Orthorhombic W3NbGeSi7 from first principles

W3NbGeSi7 was built from W3MoGeSi7 (Imm2; itself made from WSi2 by substitution) by replacing Mo by Nb.

Structure relaxed by PBEsol in the program GPAW. Relaxed separately: the machine-learned potential SevenNet-0.

Computing times, on virtual CPUs of a shared server
Method | k-points | One run
PBEsol (GPAW) | 7×7×7 | 2.4 min on 6 CPUs
r2SCAN (GPAW) | 7×7×7 | 7.7 min on 8 CPUs
SevenNet-0 | n/a | under 1 s on 1 CPU
One run is the wall time to compute the 12-atom cell from scratch, at fixed geometry with those k-points, plus any analysis of its bands, orbitals and charges, which differs between methods.

The density of states is a broadened average over interpolated bands, and can be 20% or more from the value at the Fermi level itself.

{"space_group": "Imm2 (No. 44)", "abc_angstrom": [4.568, 9.141, 7.954], "angles": [90, 90, 90], "sites": [["Si", "2a", 0, 0, 0.6641], ["Si", "2a", 0, 0, 0.3334], ["Si", "2b", 0.5, 0, 0.1679], ["Si", "4d", 0, 0.2464, 0.1647], ["Si", "4d", 0, 0.249, 0.8344], ["Ge", "2b", 0, 0.5, 0.3326], ["Nb", "2b", 0.5, 0, 0.4983], ["W", "2a", 0, 0, 0.0023], ["W", "4d", 0, 0.2486, 0.5016]]}

At 0 K, SevenNet-0 finds no imaginary vibration at the zone centre.

Property | PBEsol | SevenNet-0
Formation energy (eV/atom) | −0.423 | −0.379
Volume per atom (Å³) | 13.84 | 14.25
Bulk modulus (GPa) | n/a | 191
Density of states within 0.4 eV of E_F (states/eV per atom) | 0.24 | n/a

It has no band gap in PBEsol, and the states at the Fermi level are mainly W d and Nb d.